Relaxed structures: K2AuCoO4

Films of K2AuCoO4 with (010) faces were cut to different thicknesses. Each has the bulk's composition, and bare surfaces. Indices refer to the conventional cell of the ordered crystal (Amm2). The in-plane lattice was held at the bulk's, and all atoms relaxed.

K2AuCoO4 (Amm2), spin-polarized, relaxed in PBEsol:
{"group": "Amm2", "cell": {"a": 5.731, "b": 4.421, "c": 11.612}, "sites": [["Au", "2b", 0.5, 0, 0.7], ["Co", "2a", 0, 0, 0.705], ["K", "2a", 0, 0, 0.004], ["K", "2b", 0.5, 0, 0.4054], ["O", "4c", 0.2255, 0, 0.5949], ["O", "4c", 0.2349, 0, 0.8102]]}

K2AuCoO4 (Amm2), spin-polarized, relaxed in r2SCAN:
{"group": "Amm2", "cell": {"a": 5.744, "b": 4.312, "c": 11.815}, "sites": [["Au", "2b", 0.5, 0, 0.7002], ["Co", "2a", 0, 0, 0.7051], ["K", "2a", 0, 0, 0.0002], ["K", "2b", 0.5, 0, 0.4077], ["O", "4c", 0.2255, 0, 0.5963], ["O", "4c", 0.235, 0, 0.8093]]}

The (010) surface of K2AuCoO4 (Amm2), 4.4 Å film, spin-polarized, relaxed in HSE06:
16
Lattice="11.8548 0 0 0 5.7172 0 0 0 15.2106" pbc="T T F"
K 5.671 0 6.353
K 11.036 2.859 6.459
Co 2.407 0 7.04
O 1.158 1.313 7.071
O 3.644 1.328 7.092
Au 2.395 2.859 7.067
O 1.158 4.404 7.071
O 3.644 4.39 7.092
O 7.085 1.313 8.14
O 9.572 1.328 8.119
Au 8.323 2.859 8.144
O 7.085 4.404 8.14
O 9.572 4.39 8.119
Co 8.334 0 8.171
K 5.109 2.859 8.752
K 11.598 0 8.858

The (010) surface of K2AuCoO4 (Amm2), 4.4 Å film, spin-polarized, relaxed in PBEsol:
16
Lattice="11.6115 0 0 0 5.7309 0 0 0 15.2106" pbc="T T F"
K 10.796 2.865 6.289
K 5.557 0 6.471
O 1.126 1.307 6.925
O 1.126 4.424 6.925
Co 2.365 0 7.069
Au 2.346 2.865 7.097
O 3.579 1.326 7.29
O 3.579 4.405 7.29
O 9.385 1.326 7.921
O 9.385 4.405 7.921
Co 8.171 0 8.142
Au 8.152 2.865 8.113
O 6.932 1.307 8.286
O 6.932 4.424 8.286
K 11.363 0 8.74
K 4.991 2.865 8.921

The (010) surface of K2AuCoO4 (Amm2), 4.4 Å film, spin-polarized, relaxed in r2SCAN:
16
Lattice="11.8151 0 0 0 5.7441 0 0 0 15.2106" pbc="T T F"
K 5.622 0 6.358
K 11.023 2.872 6.386
Co 2.402 0 7.124
O 1.148 1.311 7.093
Au 2.387 2.872 7.148
O 1.148 4.433 7.093
O 3.64 1.328 7.222
O 3.64 4.416 7.222
O 9.547 1.328 7.988
O 9.547 4.416 7.988
Co 8.31 0 8.086
O 7.055 1.311 8.118
Au 8.294 2.872 8.063
O 7.055 4.433 8.118
K 5.115 2.872 8.825
K 11.53 0 8.853

The (010) surface of K2AuCoO4 (Amm2), 6.6 Å film, spin-polarized, relaxed in HSE06:
24
Lattice="11.8548 0 0 0 5.7172 0 0 0 17.4212" pbc="T T F"
Co 2.401 0 6.518
K 5.756 0 6.582
O 1.143 1.314 6.556
O 3.645 1.329 6.603
Au 2.39 2.859 6.553
K 10.973 2.859 6.596
O 1.143 4.404 6.556
O 3.645 4.388 6.603
K 0.088 0 8.711
Co 8.363 0 8.711
O 7.088 1.295 8.711
O 9.591 1.347 8.711
K 4.737 2.859 8.711
Au 8.313 2.859 8.711
O 7.088 4.422 8.711
O 9.591 4.37 8.711
K 5.756 0 10.839
O 3.645 1.329 10.818
K 10.973 2.859 10.826
O 3.645 4.388 10.818
Co 2.401 0 10.903
O 1.143 1.314 10.866
Au 2.39 2.859 10.868
O 1.143 4.404 10.866

The (010) surface of K2AuCoO4 (Amm2), 6.6 Å film, spin-polarized, relaxed in PBEsol:
24
Lattice="11.6115 0 0 0 5.7309 0 0 0 17.4212" pbc="T T F"
Co 2.354 0 6.541
K 5.709 0 6.617
O 1.099 1.304 6.551
O 3.584 1.325 6.634
Au 2.335 2.865 6.571
K 10.686 2.865 6.639
O 1.099 4.427 6.551
O 3.584 4.406 6.634
K 0.085 0 8.711
Co 8.197 0 8.711
O 6.908 1.294 8.711
O 9.424 1.357 8.711
K 4.669 2.865 8.711
Au 8.133 2.865 8.711
O 6.908 4.437 8.711
O 9.424 4.374 8.711
K 5.709 0 10.804
O 3.584 1.325 10.787
K 10.686 2.865 10.782
O 3.584 4.406 10.787
Co 2.354 0 10.88
O 1.099 1.304 10.87
Au 2.335 2.865 10.85
O 1.099 4.427 10.87

The (010) surface of K2AuCoO4 (Amm2), 6.6 Å film, spin-polarized, relaxed in r2SCAN:
24
Lattice="11.8151 0 0 0 5.7441 0 0 0 17.4212" pbc="T T F"
Co 2.397 0 6.582
K 5.749 0 6.602
O 1.129 1.31 6.596
Au 2.376 2.872 6.615
K 10.929 2.872 6.63
O 1.129 4.434 6.596
O 3.64 1.333 6.67
O 3.64 4.411 6.67
K 0.081 0 8.711
Co 8.337 0 8.711
O 7.055 1.292 8.711
O 9.567 1.349 8.711
K 4.738 2.872 8.711
Au 8.28 2.872 8.711
O 9.567 4.395 8.711
O 7.055 4.452 8.711
Co 2.397 0 10.839
K 5.749 0 10.819
O 1.129 1.31 10.825
O 3.64 1.333 10.751
Au 2.376 2.872 10.807
K 10.929 2.872 10.791
O 1.129 4.434 10.825
O 3.64 4.411 10.751

The (010) surface of K2AuCoO4 (Amm2), 8.8 Å film, spin-polarized, relaxed in HSE06:
32
Lattice="11.8548 0 0 0 5.7172 0 0 0 19.6319" pbc="T T F"
K 5.751 0 6.497
K 10.968 2.859 6.552
Co 2.403 0 6.703
O 1.147 1.313 6.729
Au 2.39 2.859 6.736
O 1.147 4.405 6.729
O 3.645 1.329 6.791
O 3.645 4.388 6.791
Co 8.357 0 8.517
O 7.082 1.297 8.513
O 9.587 1.345 8.493
Au 8.309 2.859 8.506
O 7.082 4.42 8.513
O 9.587 4.372 8.493
K 0.011 0 8.816
K 4.825 2.859 8.778
K 5.938 0 10.816
K 10.752 2.859 10.854
Co 2.43 0 11.114
O 1.154 1.297 11.119
O 3.659 1.345 11.139
Au 2.382 2.859 11.126
O 1.154 4.42 11.119
O 3.659 4.372 11.139
O 9.572 1.329 12.841
O 9.572 4.388 12.841
Co 8.331 0 12.929
O 7.075 1.313 12.903
Au 8.318 2.859 12.896
O 7.075 4.405 12.903
K 11.679 0 13.135
K 5.04 2.859 13.08

The (010) surface of K2AuCoO4 (Amm2), 8.8 Å film, spin-polarized, relaxed in PBEsol:
32
Lattice="11.6115 0 0 0 5.7309 0 0 0 19.6319" pbc="T T F"
K 5.686 0 6.53
K 10.696 2.865 6.562
Co 2.357 0 6.695
O 1.104 1.303 6.677
Au 2.336 2.865 6.723
O 1.104 4.428 6.677
O 3.584 1.326 6.811
O 3.584 4.404 6.811
Co 8.19 0 8.534
O 9.413 1.349 8.504
Au 8.13 2.865 8.533
O 9.413 4.382 8.504
O 6.908 1.294 8.555
O 6.908 4.437 8.555
K 0.052 0 8.818
K 4.705 2.865 8.815
K 5.858 0 10.814
K 10.511 2.865 10.817
Co 2.384 0 11.097
O 1.102 1.294 11.077
O 3.607 1.349 11.128
Au 2.325 2.865 11.099
O 1.102 4.437 11.077
O 3.607 4.382 11.128
O 9.39 1.326 12.821
O 9.39 4.404 12.821
Co 8.163 0 12.937
Au 8.142 2.865 12.909
O 6.91 1.303 12.955
O 6.91 4.428 12.955
K 11.492 0 13.101
K 4.891 2.865 13.07

The (010) surface of K2AuCoO4 (Amm2), 8.8 Å film, spin-polarized, relaxed in r2SCAN:
32
Lattice="11.8151 0 0 0 5.7441 0 0 0 19.6319" pbc="T T F"
K 5.732 0 6.54
K 10.931 2.872 6.601
O 1.136 1.31 6.848
O 1.136 4.434 6.848
Co 2.399 0 6.86
Au 2.379 2.872 6.888
O 3.641 1.332 6.959
O 3.641 4.413 6.959
Co 8.333 0 8.538
O 7.049 1.294 8.533
O 9.562 1.349 8.51
Au 8.276 2.872 8.527
O 7.049 4.45 8.533
O 9.562 4.395 8.51
K 11.804 0 8.892
K 4.832 2.872 8.871
K 5.897 0 10.74
K 10.74 2.872 10.76
Co 2.425 0 11.094
O 1.141 1.294 11.099
O 3.655 1.349 11.122
Au 2.368 2.872 11.104
O 1.141 4.45 11.099
O 3.655 4.395 11.122
O 9.548 1.332 12.673
Au 8.287 2.872 12.744
O 9.548 4.413 12.673
Co 8.307 0 12.772
O 7.044 1.31 12.783
O 7.044 4.434 12.783
K 5.023 2.872 13.031
K 11.639 0 13.092

The (010) surface of K2AuCoO4 (Amm2), 11.1 Å film, spin-polarized, relaxed in HSE06:
40
Lattice="11.8548 0 0 0 5.7172 0 0 0 21.8425" pbc="T T F"
K 5.759 0 6.54
Co 2.401 0 6.575
O 1.143 1.313 6.606
Au 2.389 2.859 6.611
K 10.963 2.859 6.577
O 1.143 4.404 6.606
O 3.643 1.33 6.666
O 3.643 4.387 6.666
Co 8.357 0 8.616
O 7.082 1.296 8.612
O 9.586 1.346 8.608
Au 8.308 2.859 8.609
O 7.082 4.421 8.612
O 9.586 4.371 8.608
K 0.036 0 8.714
K 4.792 2.859 8.707
Co 2.432 0 10.921
K 5.927 0 10.921
O 1.152 1.3 10.921
O 3.664 1.345 10.921
Au 2.383 2.859 10.921
K 10.779 2.859 10.921
O 1.152 4.417 10.921
O 3.664 4.372 10.921
K 0.036 0 13.128
K 4.792 2.859 13.135
Co 8.357 0 13.226
O 7.082 1.296 13.23
O 9.586 1.346 13.235
Au 8.308 2.859 13.233
O 7.082 4.421 13.23
O 9.586 4.371 13.235
O 1.143 1.313 15.237
O 3.643 1.33 15.177
Au 2.389 2.859 15.232
O 1.143 4.404 15.237
O 3.643 4.387 15.177
Co 2.401 0 15.267
K 5.759 0 15.302
K 10.963 2.859 15.266

The (010) surface of K2AuCoO4 (Amm2), 11.1 Å film, spin-polarized, relaxed in PBEsol:
40
Lattice="11.6115 0 0 0 5.7309 0 0 0 21.8425" pbc="T T F"
Co 2.356 0 6.595
K 5.702 0 6.579
O 1.103 1.303 6.59
Au 2.336 2.865 6.624
K 10.689 2.865 6.612
O 1.103 4.428 6.59
O 3.584 1.325 6.7
O 3.584 4.405 6.7
Co 8.19 0 8.621
O 6.907 1.293 8.633
O 9.414 1.351 8.602
Au 8.129 2.865 8.619
O 6.907 4.438 8.633
O 9.414 4.379 8.602
K 0.055 0 8.734
K 4.697 2.865 8.748
Co 2.38 0 10.921
K 5.874 0 10.921
O 1.098 1.295 10.921
O 3.603 1.344 10.921
Au 2.322 2.865 10.921
K 10.501 2.865 10.921
O 1.098 4.436 10.921
O 3.603 4.387 10.921
K 0.055 0 13.108
K 4.697 2.865 13.094
Co 8.19 0 13.222
O 6.907 1.293 13.209
O 9.414 1.351 13.24
Au 8.129 2.865 13.223
O 6.907 4.438 13.209
O 9.414 4.379 13.24
O 3.584 1.325 15.143
O 3.584 4.405 15.143
Co 2.356 0 15.247
Au 2.336 2.865 15.219
K 10.689 2.865 15.23
K 5.702 0 15.264
O 1.103 1.303 15.253
O 1.103 4.428 15.253

The (010) surface of K2AuCoO4 (Amm2), 11.1 Å film, spin-polarized, relaxed in r2SCAN:
40
Lattice="11.8151 0 0 0 5.7441 0 0 0 21.8425" pbc="T T F"
K 5.751 0 6.619
Co 2.397 0 6.704
O 1.131 1.31 6.705
Au 2.376 2.872 6.737
K 10.92 2.872 6.673
O 1.131 4.434 6.705
O 3.639 1.333 6.802
O 3.639 4.411 6.802
Co 8.332 0 8.687
O 7.049 1.293 8.677
O 9.562 1.35 8.68
Au 8.274 2.872 8.681
O 9.562 4.394 8.68
O 7.049 4.452 8.677
K 0.032 0 8.778
K 4.788 2.872 8.781
Co 2.427 0 10.921
K 5.907 0 10.921
O 1.138 1.298 10.921
O 3.659 1.348 10.921
Au 2.369 2.872 10.921
K 10.742 2.872 10.921
O 1.138 4.446 10.921
O 3.659 4.396 10.921
K 0.032 0 13.064
K 4.788 2.872 13.061
Co 8.332 0 13.156
O 7.049 1.293 13.165
O 9.562 1.35 13.162
Au 8.274 2.872 13.161
O 9.562 4.394 13.162
O 7.049 4.452 13.165
O 3.639 1.333 15.04
O 3.639 4.411 15.04
Co 2.397 0 15.138
O 1.131 1.31 15.137
Au 2.376 2.872 15.106
O 1.131 4.434 15.137
K 5.751 0 15.224
K 10.92 2.872 15.169
